Relaxed structures: WIr3Co2

Films of WIr3Co2 with (110) faces were cut to different thicknesses. Each has the bulk's composition, and bare surfaces. Indices refer to the conventional cell of the ordered crystal (C2/m). The in-plane lattice was held at the bulk's, and all atoms relaxed.

WIr3Co2 (C2/m), spin-polarized, relaxed in r2SCAN:
{"group": "C2/m", "cell": {"a": 8.8, "b": 2.7, "c": 7.501, "beta": 114.59}, "sites": [["Co", "4i", 0.1682, 0, 0.3436], ["Ir", "2d", 0, 0.5, 0.5], ["Ir", "4i", 0.1671, 0, 0.8253], ["W", "2b", 0, 0.5, 0]]}

The (110) surface of WIr3Co2 (C2/m), 5.1 Å film, spin-polarized, relaxed in r2SCAN:
12
Lattice="4.6026 -0.0095 0 -1.6066 6.8855 0 0 0 17.228" pbc="T T F"
Ir 1.061 5.601 6.633
Co -0.354 2.337 6.726
Ir 1.848 3.278 7.377
W -1.12 6.675 7.396
Ir 2.698 0.919 8.137
Co -0.454 4.274 8.181
Co 0.439 1.922 9.047
Ir 1.89 5.268 9.091
W -0.502 6.407 9.832
Ir 2.74 2.908 9.851
Co 0.339 3.859 10.502
Ir 3.527 0.585 10.595

The (110) surface of WIr3Co2 (C2/m), 5.1 Å film, spin-polarized, relaxed in PBEsol:
12
Lattice="4.5559 0.0014 0 -1.5742 6.8507 0 0 0 17.228" pbc="T T F"
Ir 1.065 5.576 6.624
Co -0.342 2.358 6.799
Ir 1.842 3.249 7.39
W -1.123 6.652 7.384
Ir 2.675 0.918 8.157
Co -0.437 4.312 8.204
Co 0.437 1.856 9.024
Ir 1.881 5.252 9.072
Ir 2.714 2.921 9.838
W -0.451 6.366 9.844
Co 0.342 3.81 10.429
Ir 3.49 0.593 10.604

The (110) surface of WIr3Co2 (C2/m), 7.6 Å film, spin-polarized, relaxed in r2SCAN:
18
Lattice="4.6026 -0.0095 0 -1.6066 6.8855 0 0 0 19.7632" pbc="T T F"
Ir 1.085 5.59 6.585
Co -0.377 2.367 6.751
Ir 1.855 3.26 7.383
W -1.159 6.664 7.356
Ir 2.706 0.903 8.14
Co -0.419 4.311 8.181
Co 0.428 1.932 9.019
Ir 1.897 5.278 9.031
Ir 2.692 2.921 9.882
W -0.413 6.368 9.882
Ir 3.487 0.563 10.732
Co 0.353 3.919 10.744
Co 1.2 1.54 11.582
Ir 2.677 4.939 11.623
Ir 3.529 2.581 12.381
W 0.333 6.073 12.407
Co 1.158 3.484 13.012
Ir 4.299 0.252 13.178

The (110) surface of WIr3Co2 (C2/m), 7.6 Å film, spin-polarized, relaxed in PBEsol:
18
Lattice="4.5559 0.0014 0 -1.5742 6.8507 0 0 0 19.7632" pbc="T T F"
Ir 1.064 5.566 6.606
Co -0.355 2.356 6.81
Ir 1.835 3.233 7.412
W -1.156 6.665 7.356
Ir 2.68 0.91 8.162
Co -0.406 4.279 8.229
Co 0.421 1.895 9.036
Ir 1.888 5.264 9.027
Ir 2.671 2.914 9.882
W -0.394 6.339 9.882
Ir 3.455 0.564 10.736
Co 0.365 3.931 10.727
Co 1.193 1.548 11.534
Ir 2.662 4.918 11.601
Ir 3.507 2.595 12.351
W 0.368 6.013 12.407
Co 1.141 3.471 12.953
Ir 4.278 0.262 13.157

The (110) surface of WIr3Co2 (C2/m), 10.1 Å film, spin-polarized, relaxed in r2SCAN:
24
Lattice="4.6026 -0.0095 0 -1.6066 6.8855 0 0 0 22.2983" pbc="T T F"
Ir 1.064 5.581 6.572
Co -0.33 2.373 6.764
Ir 1.9 3.278 7.369
W -1.144 6.649 7.365
Ir 2.708 0.907 8.095
Co -0.399 4.31 8.205
Co 0.449 1.932 9.025
Ir 1.885 5.277 9.019
W -0.433 6.409 9.846
Ir 2.69 2.889 9.893
Ir 3.507 0.554 10.728
Co 0.376 3.871 10.724
Co 1.2 1.636 11.574
Ir 2.672 4.943 11.57
Ir 3.489 2.608 12.406
W 0.403 5.983 12.452
Ir 4.294 0.22 13.279
Co 1.128 3.574 13.273
Co 1.975 1.196 14.093
Ir 3.471 4.59 14.204
Ir -0.323 2.228 14.929
W 1.114 5.743 14.934
Co 1.907 3.133 15.534
Ir -1.094 6.811 15.726

The (110) surface of WIr3Co2 (C2/m), 10.1 Å film, spin-polarized, relaxed in PBEsol:
24
Lattice="4.5559 0.0014 0 -1.5742 6.8507 0 0 0 22.2983" pbc="T T F"
Ir 1.039 5.557 6.604
Co -0.339 2.365 6.826
Ir 1.854 3.244 7.412
W -1.149 6.657 7.375
Ir 2.675 0.913 8.135
Co -0.4 4.278 8.264
Ir 1.873 5.264 9.017
Co 0.436 1.906 9.059
Ir 2.684 2.897 9.901
W -0.41 6.363 9.863
Ir 3.47 0.561 10.735
Co 0.384 3.888 10.738
Co 1.189 1.597 11.56
Ir 2.659 4.926 11.564
Ir 3.446 2.589 12.397
W 0.41 5.973 12.435
Co 1.138 3.579 13.239
Ir 4.257 0.223 13.281
Co 1.974 1.207 14.034
Ir 3.454 4.573 14.164
Ir -0.28 2.242 14.886
W 1.148 5.679 14.923
Co 1.913 3.12 15.472
Ir -1.039 6.779 15.694
